Relaxed structures: ScNbC2

Biaxial strain was applied to ScNbC2 in the (0001) plane. Positive strain is tensile. Indices refer to the conventional cell of the ordered crystal (R-3m). On the cubic axes of the simpler crystal in which Sc and Nb aren't told apart, (0001) is of the type {111}. The atoms and the rest of the lattice relaxed, so that the only stress is the imposed one.

ScNbC2 (R-3m), -1% biaxial strain in the (0001) plane, relaxed in PBEsol (VASP):
{"group": "R-3m", "cell": {"a": 3.144, "c": 15.879}, "sites": [["C", "6c", 0, 0, 0.2456], ["Nb", "3b", 0, 0, 0.5], ["Sc", "3a", 0, 0, 0]]}

ScNbC2 (R-3m), -0.5% biaxial strain in the (0001) plane, relaxed in PBEsol (VASP):
{"group": "R-3m", "cell": {"a": 3.16, "c": 15.831}, "sites": [["C", "6c", 0, 0, 0.2455], ["Nb", "3b", 0, 0, 0.5], ["Sc", "3a", 0, 0, 0]]}

ScNbC2 (R-3m), +0.5% biaxial strain in the (0001) plane, relaxed in PBEsol (VASP):
{"group": "R-3m", "cell": {"a": 3.191, "c": 15.733}, "sites": [["C", "6c", 0, 0, 0.2454], ["Nb", "3b", 0, 0, 0.5], ["Sc", "3a", 0, 0, 0]]}

ScNbC2 (R-3m), +1% biaxial strain in the (0001) plane, relaxed in PBEsol (VASP):
{"group": "R-3m", "cell": {"a": 3.207, "c": 15.684}, "sites": [["C", "6c", 0, 0, 0.2453], ["Nb", "3b", 0, 0, 0.5], ["Sc", "3a", 0, 0, 0]]}

ScNbC2 (R-3m), +1% biaxial strain in the (0001) plane, other dimensions held, relaxed in PBEsol (VASP):
{"group": "R-3m", "cell": {"a": 3.207, "c": 15.782}, "sites": [["C", "6c", 0, 0, 0.2452], ["Nb", "3b", 0, 0, 0.5], ["Sc", "3a", 0, 0, 0]]}
